Relaxed structures: Ga3AlP3As

A uniaxial stress strained Ga3AlP3As along [010]. Positive strain is tensile. Indices refer to the conventional cell of the ordered crystal (Cm). The atoms and the rest of the lattice relaxed, so that the only stress is the imposed one.

Ga3AlP3As (Cm), relaxed in PBEsol (Quantum ESPRESSO):
{"group": "Cm", "cell": {"a": 12.898, "b": 3.891, "c": 6.735, "beta": 100.05}, "sites": [["Al", "2a", 0.2513, 0.5, 0.2497], ["As", "2a", 0.4368, 0, 0.812], ["Ga", "2a", 0.0014, 0.5, 0.4933], ["Ga", "2a", 0.0027, 0, 0.0085], ["Ga", "2a", 0.2445, 0, 0.7485], ["P", "2a", 0.1868, 0.5, 0.5599], ["P", "2a", 0.1885, 0, 0.0651], ["P", "2a", 0.4379, 0.5, 0.3132]]}

Ga3AlP3As (Cm), -3% uniaxial strain along [010], relaxed in PBEsol (Quantum ESPRESSO):
{"group": "Cm", "cell": {"a": 12.938, "b": 3.774, "c": 6.796, "beta": 99.45}, "sites": [["Al", "2a", 0.2482, 0, 0.7487], ["As", "2a", 0.0638, 0.5, 0.1897], ["Ga", "2a", 0.2549, 0.5, 0.2499], ["Ga", "2a", 0.4968, 0.5, 0.9898], ["Ga", "2a", 0.498, 0, 0.5048], ["P", "2a", 0.0626, 0, 0.6884], ["P", "2a", 0.3122, 0.5, 0.937], ["P", "2a", 0.3137, 0, 0.4416]]}

Ga3AlP3As (Cm), -1.5% uniaxial strain along [010], relaxed in PBEsol (Quantum ESPRESSO):
{"group": "Cm", "cell": {"a": 12.917, "b": 3.832, "c": 6.765, "beta": 99.74}, "sites": [["Al", "2a", 0.2484, 0, 0.7495], ["As", "2a", 0.0635, 0.5, 0.1889], ["Ga", "2a", 0.2552, 0.5, 0.2507], ["Ga", "2a", 0.497, 0.5, 0.9907], ["Ga", "2a", 0.4983, 0, 0.5058], ["P", "2a", 0.0623, 0, 0.6876], ["P", "2a", 0.3118, 0.5, 0.936], ["P", "2a", 0.3134, 0, 0.4408]]}

Ga3AlP3As (Cm), +1.5% uniaxial strain along [010], relaxed in PBEsol (Quantum ESPRESSO):
{"group": "Cm", "cell": {"a": 12.878, "b": 3.949, "c": 6.703, "beta": 100.38}, "sites": [["Al", "2a", 0.251, 0.5, 0.2489], ["As", "2a", 0.4371, 0, 0.8128], ["Ga", "2a", 0.001, 0.5, 0.4924], ["Ga", "2a", 0.0025, 0, 0.0077], ["Ga", "2a", 0.2442, 0, 0.7477], ["P", "2a", 0.187, 0.5, 0.5605], ["P", "2a", 0.1889, 0, 0.0661], ["P", "2a", 0.4382, 0.5, 0.3139]]}

Ga3AlP3As (Cm), +3% uniaxial strain along [010], relaxed in PBEsol (Quantum ESPRESSO):
{"group": "Cm", "cell": {"a": 12.86, "b": 4.007, "c": 6.671, "beta": 100.72}, "sites": [["Al", "2a", 0.2508, 0.5, 0.2482], ["As", "2a", 0.4374, 0, 0.8136], ["Ga", "2a", 0.0007, 0.5, 0.4915], ["Ga", "2a", 0.0023, 0, 0.0069], ["Ga", "2a", 0.244, 0, 0.747], ["P", "2a", 0.1872, 0.5, 0.5611], ["P", "2a", 0.1892, 0, 0.0672], ["P", "2a", 0.4384, 0.5, 0.3146]]}

Ga3AlP3As (Cm), +3% uniaxial strain along [010], other dimensions held, relaxed in PBEsol (Quantum ESPRESSO):
{"group": "Cm", "cell": {"a": 12.898, "b": 4.007, "c": 6.735, "beta": 100.05}, "sites": [["Al", "2a", 0.2508, 0.5, 0.2482], ["As", "2a", 0.4375, 0, 0.8136], ["Ga", "2a", 0.0008, 0.5, 0.4917], ["Ga", "2a", 0.0022, 0, 0.007], ["Ga", "2a", 0.2441, 0, 0.7472], ["P", "2a", 0.1872, 0.5, 0.561], ["P", "2a", 0.1891, 0, 0.0668], ["P", "2a", 0.4383, 0.5, 0.3145]]}
